Relaxed structures: AuPO2

Superlattices of AuPO2 and AgPO2 were built with (100) interfaces. Each has n planes of Au and then n of Ag, and n was varied. Indices refer to the conventional cell of the ordered crystal (Pm). Each stands free: its atoms and lattice relaxed, so the two kinds of layer share one in-plane lattice. The two pure crystals are given unstrained, in the same structure.

AuPO2 (Pm), relaxed in HSE06+D3 (VASP):
{"group": "Pm", "cell": {"a": 4.369, "b": 2.741, "c": 5.263, "beta": 100.46}, "sites": [["Au", "1a", 0.9885, 0, 0.0154], ["O", "1a", 0.883, 0, 0.3868], ["O", "1b", 0.3371, 0.5, 0.6088], ["P", "1a", 0.1258, 0, 0.6281]]}

AuPO2 (Pm), relaxed in LDA (SIESTA) (doubtful: it relaxed to a cell whose proportions differ from the given one's by over 8%):
{"group": "Pm", "cell": {"a": 3.987, "b": 2.725, "c": 5.176, "beta": 103.43}, "sites": [["Au", "1a", 0.9891, 0, 0.0196], ["O", "1a", 0.8459, 0, 0.3795], ["O", "1b", 0.3676, 0.5, 0.6091], ["P", "1a", 0.1318, 0, 0.6309]]}

AgAuP2O4 (Pm), 1 + 1 superlattice, relaxed in rev-vdW-DF2 (VASP):
{"group": "Pm", "cell": {"a": 5.313, "b": 2.755, "c": 8.747, "beta": 107.26}, "sites": [["Ag", "1a", 0.0031, 0, 0.4945], ["Au", "1a", 0.0252, 0, 0.9962], ["O", "1a", 0.3534, 0, 0.4277], ["O", "1a", 0.3839, 0, 0.9374], ["O", "1b", 0.598, 0.5, 0.6743], ["O", "1b", 0.6518, 0.5, 0.1779], ["P", "1a", 0.6119, 0, 0.5622], ["P", "1a", 0.6508, 0, 0.0642]]}

AgAuP2O4 (Pm), 1 + 1 superlattice, relaxed in r2SCAN+D3(BJ) (VASP):
{"group": "Pm", "cell": {"a": 5.287, "b": 2.732, "c": 8.549, "beta": 106.52}, "sites": [["Ag", "1a", 0.0037, 0, 0.4942], ["Au", "1a", 0.0248, 0, 0.996], ["O", "1a", 0.3566, 0, 0.4266], ["O", "1a", 0.3869, 0, 0.9383], ["O", "1b", 0.5945, 0.5, 0.6738], ["O", "1b", 0.6507, 0.5, 0.1785], ["P", "1a", 0.6107, 0, 0.5622], ["P", "1a", 0.6504, 0, 0.0649]]}

AgAuP2O4 (Pm), 1 + 1 superlattice, relaxed in LDA (SIESTA) (doubtful: it relaxed to a cell whose proportions differ from the given one's by over 8%):
{"group": "Pm", "cell": {"a": 5.194, "b": 2.713, "c": 8.137, "beta": 107.89}, "sites": [["Ag", "1a", 0.493, 0, 0.4999], ["Au", "1a", 0.9632, 0, 0.9966], ["O", "1a", 0.0714, 0, 0.4145], ["O", "1a", 0.5436, 0, 0.9246], ["O", "1b", 0.0902, 0.5, 0.682], ["O", "1b", 0.5319, 0.5, 0.1872], ["P", "1a", 0.4096, 0, 0.066], ["P", "1a", 0.9534, 0, 0.5637]]}

AgAuP2O4 (Pm), 2 + 2 superlattice, relaxed in HSE06+D3 (VASP):
{"group": "Pm", "cell": {"a": 5.316, "b": 2.734, "c": 17.149, "beta": 91.94}, "sites": [["Ag", "1a", 0.4081, 0, 0.4961], ["Ag", "1a", 0.8389, 0, 0.2483], ["Au", "1a", 0.0892, 0, 0.9979], ["Au", "1a", 0.2094, 0, 0.7478], ["O", "1a", 0.2183, 0, 0.2182], ["O", "1a", 0.4732, 0, 0.9734], ["O", "1a", 0.5934, 0, 0.7219], ["O", "1a", 0.7896, 0, 0.4657], ["O", "1b", 0.3606, 0.5, 0.3354], ["O", "1b", 0.646, 0.5, 0.0865], ["O", "1b", 0.7634, 0.5, 0.835], ["O", "1b", 0.9301, 0.5, 0.583], ["P", "1a", 0.4194, 0, 0.2815], ["P", "1a", 0.6875, 0, 0.0323], ["P", "1a", 0.8062, 0, 0.7816], ["P", "1a", 0.9887, 0, 0.5298]]}

AgAuP2O4 (Pm), 2 + 2 superlattice, relaxed in rev-vdW-DF2 (VASP):
{"group": "Pm", "cell": {"a": 5.315, "b": 2.755, "c": 16.713, "beta": 92.21}, "sites": [["Ag", "1a", 0.4082, 0, 0.4976], ["Ag", "1a", 0.8485, 0, 0.2482], ["Au", "1a", 0.0846, 0, 0.9976], ["Au", "1a", 0.2114, 0, 0.7477], ["O", "1a", 0.2268, 0, 0.2142], ["O", "1a", 0.4687, 0, 0.9696], ["O", "1a", 0.5953, 0, 0.718], ["O", "1a", 0.7889, 0, 0.4631], ["O", "1b", 0.3638, 0.5, 0.3379], ["O", "1b", 0.6362, 0.5, 0.0896], ["O", "1b", 0.7598, 0.5, 0.838], ["O", "1b", 0.9237, 0.5, 0.5867], ["P", "1a", 0.4283, 0, 0.2813], ["P", "1a", 0.6823, 0, 0.0325], ["P", "1a", 0.8074, 0, 0.7817], ["P", "1a", 0.9881, 0, 0.5309]]}

AgAuP2O4 (Pm), 2 + 2 superlattice, relaxed in r2SCAN+D3(BJ) (VASP):
{"group": "Pm", "cell": {"a": 5.289, "b": 2.732, "c": 16.39, "beta": 91.71}, "sites": [["Ag", "1a", 0.4042, 0, 0.4978], ["Ag", "1a", 0.8548, 0, 0.2484], ["Au", "1a", 0.0829, 0, 0.9978], ["Au", "1a", 0.2093, 0, 0.747], ["O", "1a", 0.2351, 0, 0.2143], ["O", "1a", 0.4691, 0, 0.9701], ["O", "1a", 0.5953, 0, 0.7177], ["O", "1a", 0.7871, 0, 0.4621], ["O", "1b", 0.3692, 0.5, 0.3383], ["O", "1b", 0.6357, 0.5, 0.09], ["O", "1b", 0.7586, 0.5, 0.8376], ["O", "1b", 0.917, 0.5, 0.5862], ["P", "1a", 0.4341, 0, 0.2817], ["P", "1a", 0.681, 0, 0.033], ["P", "1a", 0.8056, 0, 0.7815], ["P", "1a", 0.9828, 0, 0.5307]]}

AgAuP2O4 (Pm), 2 + 2 superlattice, relaxed in LDA (SIESTA) (doubtful: it relaxed to a cell whose proportions differ from the given one's by over 8%):
{"group": "Pm", "cell": {"a": 5.2, "b": 2.713, "c": 15.444, "beta": 91.94}, "sites": [["Ag", "1a", 0.4393, 0, 0.5012], ["Ag", "1a", 0.8429, 0, 0.2511], ["Au", "1a", 0.0761, 0, 0.998], ["Au", "1a", 0.2207, 0, 0.7476], ["O", "1a", 0.2171, 0, 0.2077], ["O", "1a", 0.4577, 0, 0.9638], ["O", "1a", 0.6022, 0, 0.7109], ["O", "1a", 0.8168, 0, 0.4555], ["O", "1b", 0.3427, 0.5, 0.3424], ["O", "1b", 0.6129, 0.5, 0.095], ["O", "1b", 0.7527, 0.5, 0.842], ["O", "1b", 0.9338, 0.5, 0.59], ["P", "1a", 0.0118, 0, 0.5311], ["P", "1a", 0.4169, 0, 0.2816], ["P", "1a", 0.668, 0, 0.0342], ["P", "1a", 0.8103, 0, 0.7823]]}

AgPO2 (Pm), relaxed in rev-vdW-DF2 (VASP):
{"group": "Pm", "cell": {"a": 4.88, "b": 2.748, "c": 5.058, "beta": 114.5}, "sites": [["Ag", "1a", 0.0071, 0, 0.9974], ["O", "1a", 0.4584, 0, 0.3214], ["O", "1b", 0.325, 0.5, 0.6801], ["P", "1a", 0.5143, 0, 0.6401]]}

AgPO2 (Pm), relaxed in r2SCAN+D3(BJ) (VASP):
{"group": "Pm", "cell": {"a": 4.868, "b": 2.723, "c": 4.936, "beta": 113.77}, "sites": [["Ag", "1a", 0.0046, 0, 0.9938], ["O", "1a", 0.4546, 0, 0.3177], ["O", "1b", 0.331, 0.5, 0.6866], ["P", "1a", 0.5145, 0, 0.641]]}

AgPO2 (Pm), relaxed in LDA (SIESTA):
{"group": "Pm", "cell": {"a": 4.656, "b": 2.703, "c": 4.787, "beta": 112.43}, "sites": [["Ag", "1a", 0.0067, 0, 0.0053], ["O", "1a", 0.4716, 0, 0.3116], ["O", "1b", 0.3112, 0.5, 0.6801], ["P", "1a", 0.5152, 0, 0.6422]]}
